Relaxed structures: InGa2P2Sb

One point defect at a time was put into InGa2P2Sb: Ga vacancy; Sb vacancy. The perfect cell has 30 atoms. Its lattice was held, and the atoms relaxed.

A neutral Ga vacancy in InGa2P2Sb (I-4m2), 30-atom cell, relaxed in PBEsol (VASP):
29
Lattice="-2.902 0 -8.7061 -8.7061 0 2.902 2.902 8.7312 -5.8041" pbc="T T T"
Ga -2.959 6.021 -11.61
In -5.804 8.721 -11.608
In -0.123 8.704 -11.55
Sb -4.443 4.38 -10.083
P -1.437 7.053 -10.14
P -7.263 7.26 -10.092
In -2.837 8.655 -8.771
Ga -2.837 2.818 -8.678
Ga -5.929 5.99 -8.56
Sb -1.078 4.511 -7.593
P -4.353 1.58 -7.255
P 1.437 7.053 -7.272
P -4.353 7.24 -7.255
Sb -7.628 4.511 -6.917
Ga -2.777 5.99 -5.95
In 0.123 8.704 -5.862
Ga -5.869 2.818 -5.832
In -5.869 8.655 -5.739
P -7.218 1.477 -4.356
P -1.45 1.48 -4.369
Sb -4.264 4.38 -4.427
P -1.444 7.26 -4.418
Ga -8.708 2.759 -2.966
Ga -2.902 2.728 -2.902
Ga -5.747 6.021 -2.9
Sb -7.255 4.357 -1.451
P -4.354 1.48 -1.435
Ga -5.803 2.759 0.064
P -7.292 1.477 1.454

A neutral Sb vacancy in InGa2P2Sb (I-4m2), 30-atom cell, relaxed in PBEsol (VASP):
{"group": "I-4", "cell": {"a": 9.177, "c": 17.462}, "sites": [["Ga", "4e", 0, 0, 0.1628], ["Ga", "8g", 0.0721, 0.3578, 0.661], ["Ga", "8g", 0.0917, 0.2941, 0.34], ["In", "2b", 0, 0, 0.5], ["In", "8g", 0.107, 0.2942, 0.0036], ["P", "4f", 0, 0.5, 0.0871], ["P", "8g", 0.0902, 0.7973, 0.9113], ["P", "8g", 0.0994, 0.7971, 0.5869], ["Sb", "8g", 0.1309, 0.8079, 0.2547]]}
